SbAsBr6 (Pm)

SbAsBr6 was modelled from SbAsF6 (Pm; itself made from SbF3 by substitution) by replacing F by Br.

We optimised the atoms and lattice with plane-wave PBE+D3(BJ) in VASP, keeping the symmetry. We then ran the hybrid PBE0@PBE (GPAW) on the result.

Computing times, on virtual CPUs of a shared server
Method | k-points | One run
PBE+D3(BJ) (VASP) | 5×3×5 | not given
PBE0@PBE (GPAW) | 3×2×3 | 2.3 min on 4 CPUs
One run is the wall time to compute the 8-atom cell from scratch, at fixed geometry with those k-points, plus any analysis of its bands, orbitals and charges, which differs between methods.

An atom moved by 1.1 Å as the cell relaxed, so its bonds may not be those that it was built with. The cell's proportions changed by 72% as it relaxed. A machine-learned potential finds that this structure, once disturbed, distorts and gains at least 19 meV per atom. The formation energy's elemental references include the Br2 molecule. In PBE+D3(BJ), the conduction edge lies off the points of symmetry and was only roughly located, which at times puts the electron mass 10% or more off.

The crystal is monoclinic (Pm). Its primitive cell in JSON:
{"lattice_angstrom": [[6.4685, 0.0, -1.2284], [0.0, 7.5912, 0.0], [-3.6975, 0.0, 7.0198]], "species": ["Br", "Br", "Br", "Br", "Br", "Br", "As", "Sb"], "fractional": [[0.6982, 0.0, 0.8525], [0.7323, 0.5, 0.551], [0.327, 0.7416, 0.0495], [0.1204, 0.749, 0.4015], [0.327, 0.2584, 0.0495], [0.1204, 0.251, 0.4015], [0.6371, 0.5, 0.2125], [0.2154, 0.0, 0.66]]}

Band gap (eV): PBE+D3(BJ) gives 2.30, PBE0@PBE gives 3.95
Formation energy (eV/atom): PBE+D3(BJ) gives −0.681
Volume per atom (Å³): PBE+D3(BJ) gives 38.78
Harmonic-mean electron mass (m_e): PBE+D3(BJ) gives 0.537

In PBE+D3(BJ) the gap is nearly direct; the valence edge is mainly Br p; the conduction edge is mainly Br p and As p. mBJ in the program VASP has no result, as it failed a test of convergence.

At 0 K, local-orbital optB88-vdW in the program CP2K finds almost no stiffness against one strain.